Relaxed structures: TaNbAsP

Films of TaNbAsP were cut with (010) or (100) faces. Each has the bulk's composition, and bare surfaces. Indices refer to the conventional cell of the ordered crystal (Imm2). The in-plane lattice was held at the bulk's, and all atoms relaxed.

The (010) surface of TaNbAsP (Imm2), 10.3 Å film, relaxed in PBE (VASP):
24
Lattice="11.6082 0 0 0 3.3886 0 0 0 21.542" pbc="T T F"
As 6.795 1.694 6.32
P 9.919 0 6.527
Nb 2.748 0 6.711
Ta 0.115 1.694 6.654
Nb 8.771 1.694 8.035
Ta 5.727 0 8.061
P 3.798 1.694 8.223
As 0.923 0 8.399
P 9.612 0 9.848
As 6.755 1.694 9.784
Nb 2.942 0 10.014
Ta 11.494 1.694 10.053
Ta 5.69 0 11.489
Nb 8.746 1.694 11.528
P 3.808 1.694 11.694
As 0.951 0 11.758
As 6.727 1.694 13.143
P 9.602 0 13.319
Nb 2.967 0 13.507
Ta 11.531 1.694 13.481
Nb 8.552 1.694 14.831
Ta 5.919 0 14.888
P 4.115 1.694 15.015
As 0.991 0 15.222

The (100) surface of TaNbAsP (Imm2), 10.2 Å film, relaxed in PBE (VASP):
24
Lattice="3.418 0 0 0 11.6082 0 0 0 21.4741" pbc="T T F"
As 1.709 6.903 6.32
P 0 3.936 6.516
Ta 1.709 11.156 6.591
Nb 0 8.878 6.685
Ta 0 5.811 8.05
As 0 0.912 8.083
Nb 1.709 3.011 8.109
P 1.709 9.586 8.372
P 0 3.934 9.801
As 1.709 6.753 9.865
Ta 1.709 11.573 9.897
Nb 0 8.753 10.032
Nb 1.709 2.949 11.442
As 0 0.949 11.609
Ta 0 5.769 11.577
P 1.709 9.738 11.673
P 0 3.781 13.102
Ta 1.709 0.006 13.424
As 1.709 6.716 13.391
Nb 0 8.815 13.365
Nb 1.709 3.074 14.789
Ta 0 5.352 14.883
P 1.709 9.74 14.959
As 0 1.099 15.154
